Tetragonal YIr2B2C from first principles

This crystal was derived from YRh2B2C (I4/mmm) by replacing Rh by Ir.

Structure relaxed by r2SCAN in our DFT code. Relaxed separately: PBEsol (our DFT code).

Computing times, on virtual CPUs of a shared AMD EPYC server
Method | k-points | One run
r2SCAN (our DFT code) | 11×11×11 | 43 s on 1 CPU
PBEsol (our DFT code) | 11×11×11 | 28 s on 1 CPU
MS2 (VASP) | 11×11×11 | not given
r2SCAN-L (VASP) | 11×11×11 | not given
HSE06 (our DFT code) | 9×9×9 | 36 s on 6 CPUs
HSE12 (our DFT code) | 9×9×9 | 31 s on 6 CPUs
One run is the wall time to compute the 6-atom cell from scratch, at fixed geometry with those k-points, plus any analysis of its bands, orbitals and charges, which differs between methods.

The formation energy's elemental references include diamond-cubic C. The plasma energy is the unscreened one, from the bands' slopes on the Fermi surface, which was sampled on a fine grid of its own, and not on the k-mesh. It is not the plasmon's energy, which is shifted by transitions between bands. Among metals that have been measured, Drude fits to optical data mostly come within 10% of such values for simple and noble metals. They are up to about 40% lower for transition metals and their compounds, and lower still for strongly correlated ones. The mean over directions is a root mean square. Spin-orbit coupling can matter with Ir: in tests on metals with 5d elements, it lowered the plasma energy by 5% typically and 17% at most. The resistivity is only the part that phonons cause in a perfect, ordered crystal, by the Boltzmann equation with harmonic phonons and no thermal expansion. In tests, half of 74 compounds measured 1.1 to 2 times r2SCAN's value, or 1.2 to 2.1 times PBEsol's, in part from their defects. A quarter measured more, carbides often several times as much, and a few about a third less than was computed. Spin-orbit coupling is left out, and can matter with Ir: in tests with Ta, W, Re, Ir and Pt, leaving it out put the resistivity 4 to 36% low. The mean over directions is the inverse of the mean conductivity, and is near a polycrystal's value.

Tetragonal, I4/mmm (No. 139), with a = 3.785 Å, c = 10.472 Å
B 4e (0, 0, 0.3565)
C 2b (0, 0, 1/2)
Y 2a (0, 0, 0)
Ir 4d (0, 1/2, 1/4)

At 0 K, r2SCAN finds no imaginary vibration in a supercell of 384 atoms.

Property | Method and value
Formation energy (eV/atom) | r2SCAN gives −0.663, PBEsol gives −0.577
Volume per atom (Å³) | r2SCAN gives 12.50, PBEsol gives 12.33
Resistivity from phonons at 300 K (mean over directions), in μΩ cm | r2SCAN gives 14.6, PBEsol gives 13.8
Drude plasma energy (mean over directions), in eV | r2SCAN gives 5.13, PBEsol gives 5.08

It has no band gap in r2SCAN. It has none in HSE06 or HSE12 either.